Computed properties of MgZn4S3Te2 (Cm)

This crystal was modelled from MgZn4Se3Te2 (Cm; itself made from ZnSe by substitution) by replacing Se by S.

Method
Our DFT code relaxed the cell in HSE06, with our DFT code's soft PAW datasets, plane waves to 420 eV, Gaussian smearing of 0.02 eV, and energies, forces and stresses corrected to twice the k-points along each axis by r2SCAN's change. A copy was also relaxed with r2SCAN (our DFT code) and the hybrid HISS+SOC (our DFT code).

Computing times, on virtual CPUs of a shared Intel Xeon server
Method | k-points | One run
HSE06 (our DFT code) | 3×3×3 | 4.6 min on 1 CPU
r2SCAN (our DFT code) | 6×6×6 | 3.3 min on 4 CPUs
r2SCAN+D3(BJ) (our DFT code) | 6×6×6 | 7.7 min on 2 CPUs
SCAN+rVV10 (VASP) | 6×6×6 | not given
HISS+SOC (our DFT code) | 4×4×4 | 11 min on 16 CPUs
One run is the wall time to compute the 10-atom cell from scratch, at fixed geometry with those k-points, plus any analysis of its bands, orbitals and charges, which differs between methods. Semilocal runs correct the energies, forces and stresses of HSE06 (our DFT code) and HISS+SOC (our DFT code) for a coarse k-mesh, and a single run's time leaves them out.

The formation energy's elemental references include the S8 molecule. HISS is a doubly range-separated hybrid on PBE, with exact exchange only at middle range. The HSE06 k-mesh is coarse, which can put its gap about 0.1 eV off.

Structure
The crystal is monoclinic (Cm). Its primitive cell in POSCAR format:
MgZn4S3Te2
1.0
1.1832 -3.9113 0
5.8676 3.9096 -0.0121
1.1265 2.4754 8.6675
Mg Zn S Te
1 4 3 2
Direct
0.5803 0.7614 0.3992
0.019 0.0104 0.0275
0.1879 0.5766 0.7992
0.4136 0.2227 0.6044
0.7977 0.4243 0.1711
0.6037 0.5464 0.6611
0.9942 0.7413 0.2471
0.2015 0.3583 0.0447
0.4033 0.9471 0.8595
0.7988 0.1614 0.4362

Mg has 3 S at 2.47 and 1 Te at 2.78 Å.

Properties
Property | HSE06 | r2SCAN | HISS+SOC
Band gap (eV) | 2.23 | 1.81 | 2.57
Formation energy (eV/atom) | −0.899 | −0.903 | n/a
Volume per atom (Å³) | 23.91 | 23.59 | 23.53
Harmonic-mean electron mass (m_e) | n/a | 0.178 | 0.190
Harmonic-mean hole mass (m_e) | n/a | n/a | 0.37

Stability
At 0 K, HSE06 finds no imaginary vibration at the zone centre.